Relaxed structures: ZrWO5

In ZrWO5, every Zr atom was replaced by Ti, Sn or Hf. Each began in the structure of ZrWO5, and the atoms and the lattice relaxed within its symmetry.

TiWO5 (I4mm), held on the lattice of ZrWO5, relaxed in PBE (Quantum ESPRESSO):
{"group": "I4mm", "cell": {"a": 5.343, "c": 9.766}, "sites": [["O", "2a", 0, 0, 0.9919], ["O", "8c", 0.2461, 0.2461, 0.7512], ["Ti", "2a", 0, 0, 0.2004], ["W", "2a", 0, 0, 0.8027]]}
